Relaxed structures: Mg2Cr2O7

Films of Mg2Cr2O7 with (110) faces were cut to different thicknesses. Each has the bulk's composition, and bare surfaces. Indices refer to the conventional cell of the ordered crystal (C2/m). The in-plane lattice was held at the bulk's, and all atoms relaxed.

Mg2Cr2O7 (C2/m), spin-polarized, relaxed in PBEsol:
{"group": "C2/m", "cell": {"a": 6.096, "b": 8.747, "c": 4.917, "beta": 100.61}, "sites": [["Cr", "4i", 0.2492, 0.5, 0.6101], ["Mg", "4g", 0, 0.3161, 0], ["O", "2c", 0, 0, 0.5], ["O", "4i", 0.0775, 0.5, 0.2811], ["O", "8j", 0.2253, 0.1632, 0.2034]]}

Mg2Cr2O7 (C2/m), spin-polarized, relaxed in r2SCAN+rVV10:
{"group": "C2/m", "cell": {"a": 6.104, "b": 8.681, "c": 4.903, "beta": 100.72}, "sites": [["Cr", "4i", 0.2492, 0.5, 0.6093], ["Mg", "4g", 0, 0.3157, 0], ["O", "2c", 0, 0, 0.5], ["O", "4i", 0.0779, 0.5, 0.2797], ["O", "8j", 0.2263, 0.1645, 0.2046]]}

The (110) surface of Mg2Cr2O7 (C2/m), 4.9 Å film, spin-polarized, relaxed in r2SCAN:
11
Lattice="4.9169 -0.0044 0 -0.5656 5.2933 0 0 0 17.1766" pbc="T T F"
O 1.412 1.386 6.522
O 3.329 3.629 6.503
Mg -0.171 4.999 7.189
Cr 2.206 2.659 7.285
O 1.088 3.707 8.054
O 3.018 1.91 8.588
O 0.031 0.117 9.123
Cr 3.829 1.161 9.892
Mg 0.723 4.118 9.987
O 2.706 0.191 10.674
O 4.624 2.434 10.655

The (110) surface of Mg2Cr2O7 (C2/m), 4.9 Å film, spin-polarized, relaxed in PBEsol:
11
Lattice="4.9168 -0.0001 0 -0.561 5.301 0 0 0 17.1766" pbc="T T F"
O 1.424 1.389 6.52
O 3.336 3.633 6.502
Mg -0.162 5.008 7.185
Cr 2.213 2.664 7.287
O 1.092 3.709 8.056
O 3.019 1.916 8.588
O 0.03 0.122 9.12
Cr 3.826 1.167 9.889
Mg 0.722 4.124 9.991
O 2.703 0.198 10.675
O 4.615 2.442 10.657

The (110) surface of Mg2Cr2O7 (C2/m), 4.9 Å film, spin-polarized, relaxed in r2SCAN+rVV10:
11
Lattice="4.9026 -0.0038 0 -0.5634 5.2762 0 0 0 17.1766" pbc="T T F"
O 1.404 1.379 6.52
O 3.321 3.62 6.501
Mg -0.173 4.985 7.188
Cr 2.199 2.65 7.284
O 1.083 3.695 8.055
O 3.009 1.904 8.588
O 0.032 0.117 9.121
Cr 3.819 1.158 9.893
Mg 0.725 4.104 9.989
O 2.697 0.188 10.676
O 4.614 2.429 10.657

The (110) surface of Mg2Cr2O7 (C2/m), 9.9 Å film, spin-polarized, relaxed in r2SCAN:
22
Lattice="4.9169 -0.0044 0 -0.5656 5.2933 0 0 0 22.1191" pbc="T T F"
O 3.368 3.495 6.399
O 1.517 1.337 6.495
Mg -0.125 4.91 7.082
Cr 2.289 2.589 7.278
O 1.164 3.642 7.922
O 3.084 1.948 8.538
O 4.258 5.242 8.88
Cr 3.937 1.003 9.936
Mg 0.546 4.165 10.142
O -0.19 2.376 10.564
O 2.401 0.444 10.673
O 4.193 5.288 11.446
O 1.868 3.361 11.555
Mg 1.132 1.572 11.978
Cr 2.657 4.729 12.183
O 2.337 0.49 13.239
O 3.511 3.785 13.581
O 0.513 2.094 14.197
Cr 4.305 3.143 14.841
Mg 1.803 0.826 15.037
O 0.16 4.399 15.624
O 3.227 2.237 15.721

The (110) surface of Mg2Cr2O7 (C2/m), 9.9 Å film, spin-polarized, relaxed in PBEsol:
22
Lattice="4.9168 -0.0001 0 -0.561 5.301 0 0 0 22.1191" pbc="T T F"
O 3.364 3.532 6.462
O 1.499 1.361 6.551
Mg -0.118 4.933 7.098
Cr 2.274 2.62 7.335
O 1.146 3.68 8.012
O 3.069 1.964 8.616
O 4.8 0 8.9
Cr 3.911 1.042 9.937
Mg 0.563 4.169 10.101
O -0.204 2.381 10.599
O 2.407 0.448 10.683
O 4.192 5.299 11.436
O 1.886 3.366 11.52
Mg 1.12 1.578 12.018
Cr 2.688 4.704 12.182
O 2.36 0.445 13.219
O 3.53 3.783 13.503
O 0.536 2.067 14.107
Cr 4.325 3.127 14.785
Mg 1.8 0.814 15.021
O 0.183 4.386 15.568
O 3.235 2.215 15.657

The (110) surface of Mg2Cr2O7 (C2/m), 9.9 Å film, spin-polarized, relaxed in r2SCAN+rVV10:
22
Lattice="4.9026 -0.0038 0 -0.5634 5.2762 0 0 0 22.1191" pbc="T T F"
O 3.352 3.506 6.417
O 1.505 1.347 6.517
Mg -0.13 4.912 7.09
Cr 2.277 2.599 7.3
O 1.151 3.649 7.955
O 3.073 1.961 8.561
O 4.238 5.241 8.886
Cr 3.919 1.013 9.945
Mg 0.55 4.152 10.127
O -0.204 2.381 10.59
O 2.389 0.444 10.675
O 4.187 5.271 11.444
O 1.877 3.337 11.53
Mg 1.123 1.566 11.992
Cr 2.656 4.701 12.174
O 2.338 0.473 13.234
O 3.502 3.753 13.558
O 0.522 2.07 14.165
Cr 4.299 3.115 14.819
Mg 1.803 0.807 15.029
O 0.169 4.371 15.603
O 3.224 2.208 15.702

The (110) surface of Mg2Cr2O7 (C2/m), 14.8 Å film, spin-polarized, relaxed in r2SCAN:
33
Lattice="4.9169 -0.0044 0 -0.5656 5.2933 0 0 0 27.0616" pbc="T T F"
O 3.356 3.494 6.398
O 1.502 1.341 6.513
Mg -0.14 4.908 7.088
Cr 2.28 2.595 7.287
O 1.161 3.655 7.935
O 3.082 1.957 8.545
O 4.217 5.218 8.882
Cr 3.915 0.993 9.938
Mg 0.551 4.165 10.127
O -0.16 2.357 10.542
O 2.387 0.447 10.667
O 4.167 5.256 11.438
O 1.888 3.385 11.593
Mg 1.129 1.543 11.959
Cr 2.728 4.658 12.291
O 2.396 0.441 13.227
O 3.577 3.822 13.531
O 0.406 1.915 13.834
Cr 4.426 2.986 14.77
Mg 1.673 0.813 15.103
O 0.349 4.264 15.469
O 2.986 2.388 15.624
O 0.416 1.909 16.395
O 2.963 -0.001 16.519
Mg 1.686 3.484 16.934
Cr 3.804 1.358 17.124
O 2.936 2.427 18.179
O 4.638 0.394 18.516
O 1.075 3.994 19.126
Cr -0.044 5.054 19.774
Mg 2.377 2.741 19.974
O 1.3 1.014 20.548
O 3.797 4.15 20.663

The (110) surface of Mg2Cr2O7 (C2/m), 14.8 Å film, spin-polarized, relaxed in PBEsol:
33
Lattice="4.9168 -0.0001 0 -0.561 5.301 0 0 0 27.0616" pbc="T T F"
O 3.363 3.509 6.45
O 1.489 1.344 6.554
Mg -0.122 4.908 7.1
Cr 2.275 2.601 7.329
O 1.158 3.67 8.014
O 3.08 1.939 8.602
O 4.214 5.253 8.904
Cr 3.9 1.016 9.928
Mg 0.573 4.159 10.106
O -0.169 2.349 10.56
O 2.4 0.447 10.676
O 4.173 5.265 11.436
O 1.894 3.39 11.588
Mg 1.132 1.541 11.968
Cr 2.741 4.664 12.287
O 2.4 0.438 13.225
O 3.58 3.831 13.531
O 0.405 1.924 13.836
Cr 4.419 2.998 14.774
Mg 1.672 0.82 15.094
O 0.349 4.272 15.474
O 2.987 2.398 15.626
O 0.405 1.915 16.386
O 2.973 0.012 16.502
Mg 1.67 3.504 16.955
Cr 3.821 1.346 17.134
O 2.946 2.41 18.158
O 4.641 0.423 18.46
O 1.085 3.993 19.048
Cr -0.032 5.061 19.732
Mg 2.365 2.755 19.961
O 1.315 1.018 20.508
O 3.797 4.154 20.612

The (110) surface of Mg2Cr2O7 (C2/m), 14.8 Å film, spin-polarized, relaxed in r2SCAN+rVV10:
33
Lattice="4.9026 -0.0038 0 -0.5634 5.2762 0 0 0 27.0616" pbc="T T F"
O 3.345 3.509 6.417
O 1.491 1.357 6.536
Mg -0.142 4.915 7.1
Cr 2.272 2.609 7.31
O 1.155 3.668 7.968
O 3.076 1.972 8.566
O 4.197 5.216 8.893
Cr 3.899 1.006 9.95
Mg 0.554 4.159 10.124
O -0.167 2.365 10.563
O 2.374 0.454 10.673
O 4.16 5.246 11.442
O 1.893 3.372 11.585
Mg 1.126 1.544 11.966
Cr 2.724 4.646 12.291
O 2.391 0.444 13.229
O 3.567 3.81 13.531
O 0.403 1.904 13.833
Cr 4.41 2.975 14.771
Mg 1.669 0.804 15.096
O 0.338 4.252 15.477
O 2.974 2.374 15.62
O 0.42 1.894 16.389
O 2.398 5.259 16.498
Mg 1.677 3.466 16.938
Cr 3.798 1.339 17.112
O 2.936 2.405 18.169
O 4.621 0.373 18.495
O 1.076 3.957 19.094
Cr -0.041 5.015 19.752
Mg 2.372 2.71 19.961
O 1.304 0.992 20.526
O 3.789 4.112 20.644
